Relaxed structures: AuCuSn2

Biaxial strain was applied to AuCuSn2 in the (0001) plane. Positive strain is tensile. Indices refer to the conventional cell of the ordered crystal (P-3m1). The atoms and the rest of the lattice relaxed, so that the only stress is the imposed one.

AuCuSn2 (P-3m1), relaxed in PW91 (VASP):
{"group": "P-3m1", "cell": {"a": 4.31, "c": 16.104}, "sites": [["Au", "1b", 0, 0, 0.5], ["Au", "2c", 0, 0, 0.3193], ["Cu", "1a", 0, 0, 0], ["Cu", "2c", 0, 0, 0.154], ["Sn", "2d", "1/3", "2/3", 0.2303], ["Sn", "2d", "1/3", "2/3", 0.5895], ["Sn", "2d", "1/3", "2/3", 0.9229]]}

AuCuSn2 (P-3m1), -1.5% biaxial strain in the (0001) plane, relaxed in PBEsol (GPAW):
{"group": "P-3m1", "cell": {"a": 4.161, "c": 16.017}, "sites": [["Au", "1b", 0, 0, 0.5], ["Au", "2c", 0, 0, 0.3189], ["Cu", "1a", 0, 0, 0], ["Cu", "2c", 0, 0, 0.1536], ["Sn", "2d", "1/3", "2/3", 0.2287], ["Sn", "2d", "1/3", "2/3", 0.5901], ["Sn", "2d", "1/3", "2/3", 0.9233]]}

AuCuSn2 (P-3m1), +1.5% biaxial strain in the (0001) plane, relaxed in PBEsol (GPAW):
{"group": "P-3m1", "cell": {"a": 4.288, "c": 15.689}, "sites": [["Au", "1b", 0, 0, 0.5], ["Au", "2c", 0, 0, 0.32], ["Cu", "1a", 0, 0, 0], ["Cu", "2c", 0, 0, 0.1545], ["Sn", "2d", "1/3", "2/3", 0.231], ["Sn", "2d", "1/3", "2/3", 0.5894], ["Sn", "2d", "1/3", "2/3", 0.9229]]}

AuCuSn2 (P-3m1), +3% biaxial strain in the (0001) plane, relaxed in PBEsol (GPAW):
{"group": "P-3m1", "cell": {"a": 4.352, "c": 15.56}, "sites": [["Au", "1b", 0, 0, 0.5], ["Au", "2c", 0, 0, 0.3204], ["Cu", "1a", 0, 0, 0], ["Cu", "2c", 0, 0, 0.1548], ["Sn", "2d", "1/3", "2/3", 0.2318], ["Sn", "2d", "1/3", "2/3", 0.5893], ["Sn", "2d", "1/3", "2/3", 0.9228]]}

AuCuSn2 (P-3m1), +3% biaxial strain in the (0001) plane, relaxed in PW91 (VASP):
{"group": "P-3m1", "cell": {"a": 4.438, "c": 15.817}, "sites": [["Au", "1b", 0, 0, 0.5], ["Au", "2c", 0, 0, 0.3202], ["Cu", "1a", 0, 0, 0], ["Cu", "2c", 0, 0, 0.1548], ["Sn", "2d", "1/3", "2/3", 0.2323], ["Sn", "2d", "1/3", "2/3", 0.589], ["Sn", "2d", "1/3", "2/3", 0.9227]]}
